Relaxed structures: Hf2CSb

Films of Hf2CSb with (11-20) faces were cut to different thicknesses. Each has the bulk's composition, and bare surfaces. Indices refer to the conventional cell of the ordered crystal (R-3m). The in-plane lattice was held at the bulk's, and all atoms relaxed.

Hf2CSb (R-3m), relaxed in PBEsol:
{"group": "R-3m", "cell": {"a": 3.381, "c": 20.807}, "sites": [["C", "3a", 0, 0, 0], ["Hf", "6c", 0, 0, 0.2771], ["Sb", "3b", 0, 0, 0.5]]}

Hf2CSb (R-3m), relaxed in r2SCAN+rVV10:
{"group": "R-3m", "cell": {"a": 3.425, "c": 20.587}, "sites": [["C", "3a", 0, 0, 0], ["Hf", "6c", 0, 0, 0.2766], ["Sb", "3b", 0, 0, 0.5]]}

The (11-20) surface of Hf2CSb (R-3m), 5.1 Å film, relaxed in r2SCAN:
12
Lattice="7.1623 -0.0457 0 -1.6122 5.7295 0 0 0 16.3812" pbc="T T F"
Sb 3.581 -0.023 6.024
Hf 0.802 1.322 6.541
Hf 4.748 4.361 6.541
C -0.806 2.865 6.697
C 0 0 8.191
Hf 5.378 1.532 8.191
Sb 2.775 2.842 8.191
Hf 0.172 4.152 8.191
C -0.806 2.865 9.684
Hf 0.802 1.322 9.84
Hf 4.748 4.361 9.84
Sb 3.581 -0.023 10.358

The (11-20) surface of Hf2CSb (R-3m), 5.1 Å film, relaxed in PBEsol:
12
Lattice="7.2051 -0.0007 0 -1.5864 5.6378 0 0 0 16.3812" pbc="T T F"
Sb 3.603 0 6.13
Hf 0.811 1.308 6.565
Hf 4.808 4.329 6.565
C -0.793 2.819 6.685
C 0 0 8.191
Hf 5.447 1.54 8.191
Sb 2.809 2.819 8.191
Hf 0.172 4.097 8.191
C -0.793 2.819 9.696
Hf 0.811 1.308 9.816
Hf 4.808 4.329 9.816
Sb 3.603 0 10.251

The (11-20) surface of Hf2CSb (R-3m), 6.8 Å film, relaxed in r2SCAN:
16
Lattice="7.1623 -0.0457 0 -1.6122 5.7295 0 0 0 18.0718" pbc="T T F"
Sb 3.581 -0.023 6.158
Hf 0.791 1.295 6.546
Hf 4.76 4.389 6.546
C -0.806 2.865 6.7
Sb 2.775 2.842 7.963
C 0 0 8.175
Hf 5.421 1.529 8.155
Hf 0.129 4.155 8.155
Hf 0.935 1.29 9.917
C -0.806 2.865 9.897
Hf 4.615 4.394 9.917
Sb 3.581 -0.023 10.109
C 0 0 11.372
Hf 5.566 1.524 11.526
Hf -0.016 4.159 11.526
Sb 2.775 2.842 11.913

The (11-20) surface of Hf2CSb (R-3m), 6.8 Å film, relaxed in PBEsol:
16
Lattice="7.2051 -0.0007 0 -1.5864 5.6378 0 0 0 18.0718" pbc="T T F"
Sb 3.603 0 6.278
Hf 0.8 1.291 6.592
Hf 4.818 4.346 6.592
C -0.793 2.819 6.691
Sb 2.809 2.819 7.987
C 0 0 8.19
Hf 5.483 1.541 8.181
Hf 0.135 4.097 8.181
Hf 0.929 1.278 9.891
C -0.793 2.819 9.882
Hf 4.69 4.359 9.891
Sb 3.603 0 10.085
C 0 0 11.381
Hf 5.612 1.527 11.48
Hf 0.007 4.11 11.48
Sb 2.809 2.819 11.794

The (11-20) surface of Hf2CSb (R-3m), 8.5 Å film, relaxed in r2SCAN:
20
Lattice="7.1623 -0.0457 0 -1.6122 5.7295 0 0 0 19.7624" pbc="T T F"
Sb 3.581 -0.023 6.071
Hf 0.803 1.295 6.537
Hf 4.747 4.389 6.537
C -0.806 2.865 6.681
Sb 2.775 2.842 7.987
Hf 5.422 1.539 8.147
Hf 0.128 4.144 8.147
C 0 0 8.171
Sb 3.581 -0.023 9.881
Hf 0.887 1.278 9.881
C -0.806 2.865 9.881
Hf 4.663 4.405 9.881
C 0 0 11.591
Hf 5.422 1.539 11.615
Hf 0.128 4.144 11.615
Sb 2.775 2.842 11.775
C -0.806 2.865 13.081
Hf 0.803 1.295 13.226
Hf 4.747 4.389 13.226
Sb 3.581 -0.023 13.692

The (11-20) surface of Hf2CSb (R-3m), 8.5 Å film, relaxed in PBEsol:
20
Lattice="7.2051 -0.0007 0 -1.5864 5.6378 0 0 0 19.7624" pbc="T T F"
Sb 3.603 0 6.185
Hf 0.809 1.282 6.586
Hf 4.81 4.355 6.586
C -0.793 2.819 6.696
Sb 2.809 2.819 8.017
C 0 0 8.196
Hf 5.481 1.549 8.178
Hf 0.138 4.088 8.178
Sb 3.603 0 9.881
Hf 0.895 1.267 9.881
C -0.793 2.819 9.881
Hf 4.724 4.37 9.881
C 0 0 11.566
Hf 5.481 1.549 11.584
Hf 0.138 4.088 11.584
Sb 2.809 2.819 11.745
C -0.793 2.819 13.066
Hf 0.809 1.282 13.176
Hf 4.81 4.355 13.176
Sb 3.603 0 13.578

The (11-20) surface of Hf2CSb (R-3m), 10.1 Å film, relaxed in r2SCAN:
24
Lattice="7.1623 -0.0457 0 -1.6122 5.7295 0 0 0 21.453" pbc="T T F"
Sb 3.581 -0.023 6.065
Hf 0.801 1.299 6.524
Hf 4.749 4.384 6.524
C -0.806 2.865 6.665
Sb 2.775 2.842 7.963
C 0 0 8.141
Hf 5.421 1.538 8.134
Hf 0.129 4.145 8.134
Sb 3.581 -0.023 9.948
Hf 0.861 1.277 9.873
C -0.806 2.865 9.865
Hf 4.689 4.407 9.873
Sb 2.775 2.842 11.505
C 0 0 11.588
Hf 5.495 1.542 11.58
Hf 0.055 4.142 11.58
Hf 0.935 1.281 13.319
C -0.806 2.865 13.312
Hf 4.615 4.403 13.319
Sb 3.581 -0.023 13.49
C 0 0 14.788
Hf 5.555 1.52 14.929
Hf -0.005 4.164 14.929
Sb 2.775 2.842 15.388

The (11-20) surface of Hf2CSb (R-3m), 10.1 Å film, relaxed in PBEsol:
24
Lattice="7.2051 -0.0007 0 -1.5864 5.6378 0 0 0 21.453" pbc="T T F"
Sb 3.603 0 6.21
Hf 0.8 1.285 6.587
Hf 4.819 4.352 6.587
C -0.793 2.819 6.69
Sb 2.809 2.819 7.99
C 0 0 8.187
Hf 5.48 1.551 8.18
Hf 0.138 4.086 8.18
Sb 3.603 0 9.942
Hf 0.872 1.262 9.882
C -0.793 2.819 9.879
Hf 4.747 4.375 9.882
Sb 2.809 2.819 11.511
C 0 0 11.574
Hf 5.54 1.556 11.571
Hf 0.079 4.081 11.571
Hf 0.931 1.267 13.273
C -0.793 2.819 13.266
Hf 4.687 4.37 13.273
Sb 3.603 0 13.463
C 0 0 14.763
Hf 5.612 1.533 14.866
Hf 0.007 4.104 14.866
Sb 2.809 2.819 15.243

The (11-20) surface of Hf2CSb (R-3m), 10.1 Å film, relaxed in r2SCAN+rVV10:
24
Lattice="7.14 -0.0455 0 -1.6071 5.7115 0 0 0 21.453" pbc="T T F"
Sb 3.57 -0.023 6.078
Hf 0.804 1.298 6.531
Hf 4.729 4.368 6.531
C -0.804 2.856 6.67
Sb 2.766 2.833 7.983
C 0 0 8.144
Hf 5.403 1.532 8.142
Hf 0.13 4.134 8.142
Sb 3.57 -0.023 9.948
Hf 0.862 1.274 9.875
C -0.804 2.856 9.866
Hf 4.671 4.392 9.875
Sb 2.766 2.833 11.505
C 0 0 11.587
Hf 5.475 1.537 11.578
Hf 0.058 4.129 11.578
Hf 0.934 1.279 13.311
C -0.804 2.856 13.309
Hf 4.599 4.387 13.311
Sb 3.57 -0.023 13.47
C 0 0 14.783
Hf 5.533 1.512 14.922
Hf 0 4.154 14.922
Sb 2.766 2.833 15.375
